Pb3Mg3S2Se4 (P4mm)

Pb3Mg3S2Se4 was modelled from Pb3Cd3S2Se4 (P4mm; itself made from PbSe by substitution) by replacing Cd by Mg.

r2SCAN: meta-GGA DFT (VASP), gave the structure
PBE: plane-wave DFT (VASP), relaxed for itself
PET-MAD-S 1.6: machine-learned potential, relaxed for itself

Computing times, on virtual CPUs of a shared server
Method | k-points | One run
r2SCAN (VASP) | 7×7×2 | 6.2 min on 2 CPUs
PBE (VASP) | 7×7×2 | 3.1 min on 1 CPU
PET-MAD-S 1.6 | n/a | under 1 s on 1 CPU
One run is the wall time to compute the 12-atom cell from scratch, at fixed geometry with those k-points, plus any analysis of its bands, orbitals and charges, which differs between methods.

A machine-learned potential finds that this structure, once disturbed, distorts and gains at least 24 meV per atom. Spin-orbit coupling is left out of the properties listed below, though the crystal holds Pb. The formation energy's elemental references include the S8 molecule.

data_Pb3Mg3S2Se4
_symmetry_space_group_name_H-M 'P4mm'
_symmetry_Int_Tables_number 99
_cell_length_a 4.149
_cell_length_b 4.149
_cell_length_c 17.225
_cell_angle_alpha 90
_cell_angle_beta 90
_cell_angle_gamma 90
loop_
_atom_site_label
_atom_site_fract_x
_atom_site_fract_y
_atom_site_fract_z
S1 0 0 0.1595
S2 0 0 0.8475
Se1 0.5 0.5 0.329
Se2 0 0 0.4775
Se3 0.5 0.5 0.693
Se4 0.5 0.5 0.9915
Mg1 0 0 0.9958
Mg2 0 0 0.3209
Mg3 0.5 0.5 0.8432
Pb1 0.5 0.5 0.1611
Pb2 0.5 0.5 0.4975
Pb3 0 0 0.6834

Method | Band gap (eV) | Formation energy (eV/atom) | Volume per atom (Å³) | Harmonic-mean hole mass (m_e)
r2SCAN | 1.32 | −0.990 | 24.71 | 0.33
PBE | 1.00 | −0.826 | 25.20 | 0.35
PET-MAD-S 1.6 | n/a | −1.011 | 24.73 | n/a

In r2SCAN the gap is nearly direct; the valence edge is mainly Se p and Pb s; the conduction edge is mainly Pb p.

At 0 K, PET-MAD-S 1.6 finds it unstable, with imaginary vibration at the zone centre (down to 126i cm⁻¹).